Relaxed structures: SrRuCoO6

In SrRuCoO6, every Sr atom was replaced by Ca or Ba. Each began in the structure of SrRuCoO6, and the atoms and the lattice relaxed within its symmetry.

CaRuCoO6 (P-31m), held on the lattice of SrRuCoO6, spin-polarized, relaxed in PBEsol (GPAW):
{"group": "P-31m", "cell": {"a": 5.066, "c": 10.397}, "sites": [["Ca", "2e", 0, 0, 0.2246], ["Co", "2c", "1/3", "2/3", 0], ["O", "6k", 0, 0.3735, 0.6008], ["O", "6k", 0, 0.383, 0.0967], ["Ru", "2d", "1/3", "2/3", 0.5]]}
